Relaxed structures: Cu

A uniaxial stress strained pure Cu along [111]. Positive strain is tensile. The atoms and the rest of the lattice relaxed, so that the only stress is the imposed one.

Cu (Fm-3m), +1% uniaxial strain along [111], relaxed in PBEsol (our DFT code):
{"group": "R-3m", "cell": {"a": 2.512, "c": 6.233}, "sites": [["Cu", "3a", 0, 0, 0]]}

Cu (Fm-3m), +1% uniaxial strain along [111], relaxed in PBE+D3 (VASP):
{"group": "R-3m", "cell": {"a": 2.515, "c": 6.24}, "sites": [["Cu", "3a", 0, 0, 0]]}

Cu (Fm-3m), +1% uniaxial strain along [111], relaxed in r2SCAN (our DFT code):
{"group": "R-3m", "cell": {"a": 2.521, "c": 6.255}, "sites": [["Cu", "3a", 0, 0, 0]]}

Cu (Fm-3m), +1% uniaxial strain along [111], relaxed in PBE (SIESTA):
{"group": "R-3m", "cell": {"a": 2.552, "c": 6.33}, "sites": [["Cu", "3a", 0, 0, 0]]}

Cu (Fm-3m), +2% uniaxial strain along [111], relaxed in PBEsol (our DFT code):
{"group": "R-3m", "cell": {"a": 2.506, "c": 6.294}, "sites": [["Cu", "3a", 0, 0, 0]]}

Cu (Fm-3m), +2% uniaxial strain along [111], relaxed in PBE+D3 (VASP):
{"group": "R-3m", "cell": {"a": 2.509, "c": 6.301}, "sites": [["Cu", "3a", 0, 0, 0]]}

Cu (Fm-3m), +2% uniaxial strain along [111], relaxed in r2SCAN (our DFT code):
{"group": "R-3m", "cell": {"a": 2.515, "c": 6.317}, "sites": [["Cu", "3a", 0, 0, 0]]}

Cu (Fm-3m), +2% uniaxial strain along [111], relaxed in PBE (SIESTA):
{"group": "R-3m", "cell": {"a": 2.547, "c": 6.393}, "sites": [["Cu", "3a", 0, 0, 0]]}

Cu (Fm-3m), +3% uniaxial strain along [111], relaxed in PBEsol (our DFT code):
{"group": "R-3m", "cell": {"a": 2.501, "c": 6.356}, "sites": [["Cu", "3a", 0, 0, 0]]}

Cu (Fm-3m), +3% uniaxial strain along [111], relaxed in PBE+D3 (VASP):
{"group": "R-3m", "cell": {"a": 2.503, "c": 6.363}, "sites": [["Cu", "3a", 0, 0, 0]]}

Cu (Fm-3m), +3% uniaxial strain along [111], relaxed in r2SCAN (our DFT code):
{"group": "R-3m", "cell": {"a": 2.51, "c": 6.379}, "sites": [["Cu", "3a", 0, 0, 0]]}

Cu (Fm-3m), +3% uniaxial strain along [111], relaxed in PBE (SIESTA):
{"group": "R-3m", "cell": {"a": 2.542, "c": 6.456}, "sites": [["Cu", "3a", 0, 0, 0]]}

Cu (Fm-3m), +3% uniaxial strain along [111], other dimensions held, relaxed in PBEsol (our DFT code):
{"group": "R-3m", "cell": {"a": 2.519, "c": 6.356}, "sites": [["Cu", "3a", 0, 0, 0]]}

Cu (Fm-3m), +3% uniaxial strain along [111], other dimensions held, relaxed in PBE+D3 (VASP):
{"group": "R-3m", "cell": {"a": 2.522, "c": 6.363}, "sites": [["Cu", "3a", 0, 0, 0]]}

Cu (Fm-3m), +3% uniaxial strain along [111], other dimensions held, relaxed in r2SCAN (our DFT code):
{"group": "R-3m", "cell": {"a": 2.528, "c": 6.379}, "sites": [["Cu", "3a", 0, 0, 0]]}

Cu (Fm-3m), +3% uniaxial strain along [111], other dimensions held, relaxed in PBE (SIESTA):
{"group": "R-3m", "cell": {"a": 2.559, "c": 6.456}, "sites": [["Cu", "3a", 0, 0, 0]]}
